Au2PdSn (I-4m2)

The starting structure is a calculated one from the Alexandria database (agm003612458).

How was it computed?
The geometry is from PBEsol (our DFT code, 420 eV cutoff) under symmetry constraints. Values from the machine-learned potential MACE-MPA-0 follow a separate relaxation.

Computing times, on virtual CPUs of a shared AMD EPYC server
Method | k-points | One run
PBEsol (our DFT code) | 12×12×12 | 49 s on 1 CPU
r2SCAN (our DFT code) | 12×12×12 | 86 s on 1 CPU
TM (VASP) | 12×12×12 | not given
HSE06 (our DFT code) | 10×10×10 | 48 s on 8 CPUs
MACE-MPA-0 | n/a | under 1 s on 1 CPU
One run is the wall time to compute the 4-atom cell from scratch, at fixed geometry with those k-points, plus any analysis of its bands, orbitals and charges, which differs between methods.

The plasma energy is the unscreened one, from the bands' slopes on the Fermi surface, which was sampled on a fine grid of its own, and not on the k-mesh. It is not the plasmon's energy, which is shifted by transitions between bands. Among metals that have been measured, Drude fits to optical data mostly come within 10% of such values for simple and noble metals. They are up to about 40% lower for transition metals and their compounds, and lower still for strongly correlated ones. The mean over directions is a root mean square. Spin-orbit coupling can matter with Au: in tests on metals with 5d elements, it lowered the plasma energy by 5% typically and 17% at most. The resistivity is only the part that phonons cause in a perfect, ordered crystal, by the Boltzmann equation with harmonic phonons and no thermal expansion. In tests, half of 74 compounds measured 1.1 to 2 times r2SCAN's value, or 1.2 to 2.1 times PBEsol's, in part from their defects. A quarter measured more, carbides often several times as much, and a few about a third less than was computed. Spin-orbit coupling is left out, and can matter with Au: in tests with Ta, W, Re, Ir and Pt, leaving it out put the resistivity 4 to 36% low. The mean over directions is the inverse of the mean conductivity, and is near a polycrystal's value.

Where are the atoms?
The crystal is tetragonal (I-4m2). Its primitive cell in POSCAR format:
Au2PdSn
1.0
-2.0549 2.0549 4.124
2.0549 -2.0549 4.124
2.0549 2.0549 -4.124
Pd Sn Au
1 1 2
Direct
0.5 0.5 0
0.75 0.25 0.5
0 0 0
0.25 0.75 0.5

What does the calculation predict?
Property | PBEsol | MACE-MPA-0
Formation energy (eV/atom) | −0.223 | −0.214
Volume per atom (Å³) | 17.41 | 18.43
Resistivity from phonons at 300 K (mean over directions), in μΩ cm | 26.1 | n/a
Drude plasma energy (mean over directions), in eV | 6.22 | n/a

It has no band gap in PBEsol. It has none in HSE06 either.

What is known of its stability?
At 0 K, PBEsol finds no imaginary vibration in a supercell of 500 atoms.